RuTaCN (Amm2)

This crystal was modelled from RuMoCN (Amm2; itself made from MoN by substitution) by replacing Mo by Ta.

How was it computed?
Our DFT code relaxed the cell in r2SCAN, with our DFT code's soft PAW datasets, plane waves to 500 eV, Gaussian smearing of 0.1 eV. A copy was also relaxed with the hybrid HSE06 (our DFT code), the machine-learned potential PET-OMat-S and the hybrid HISS (our DFT code).

Computing times, on virtual CPUs of a shared AMD EPYC server
Method | k-points | One run
r2SCAN (our DFT code) | 13×8×8 | 1.9 min on 1 CPU
r2SCAN (VASP) | 13×8×8 | not given
r2SCAN+SOC (our DFT code) | 13×8×8 | 2.2 min on 2 CPUs
HSE06 (our DFT code) | 11×7×7 | 62 s on 6 CPUs
HISS (our DFT code) | 11×7×7 | 79 s on 6 CPUs
PET-OMat-S | n/a | under 1 s on 1 CPU
One run is the wall time to compute the 8-atom cell from scratch, at fixed geometry with those k-points, plus any analysis of its bands, orbitals and charges, which differs between methods.

The formation energy's elemental references include diamond-cubic C. HSE06 tends to make a metal's bands too wide and its moments too large, so a GGA is often nearer to measurement. HISS tends to make a metal's bands too wide and its moments too large, so a GGA is often nearer to measurement. HISS is a doubly range-separated hybrid on PBE, with exact exchange only at middle range. The density of states is a broadened average over interpolated bands, and can be 20% or more from the value at the Fermi level itself.

Where are the atoms?
The crystal is orthorhombic, Amm2 (No. 38), with a = 2.960 Å, b = 5.637 Å, c = 10.086 Å. Its sites are C 4e (1/2, 0.245, 0.4151); N 4d (0, 0.266, 0.1613); Ta 2a (0, 0, 0.0113), 2b (1/2, 0, 0.7437); Ru 2b (1/2, 0, 0.2654), 2a (0, 0, 0.4936).

What does the calculation predict?
Property | Method and value
Formation energy (eV/atom) | r2SCAN gives −0.215, HSE06 gives −0.139, PET-OMat-S gives −0.131
Volume per atom (Å³) | r2SCAN gives 10.52, HSE06 gives 10.39, PET-OMat-S gives 10.60, HISS gives 10.31
Density of states at E_F (states/eV per atom) | r2SCAN gives 0.49, HSE06 gives 0.37, HISS gives 0.33

It has no band gap in r2SCAN. It has none in HSE06 or HISS either.

What is known of its stability?
At 0 K, PBEsol in our DFT code finds a vibration that is very soft or unstable.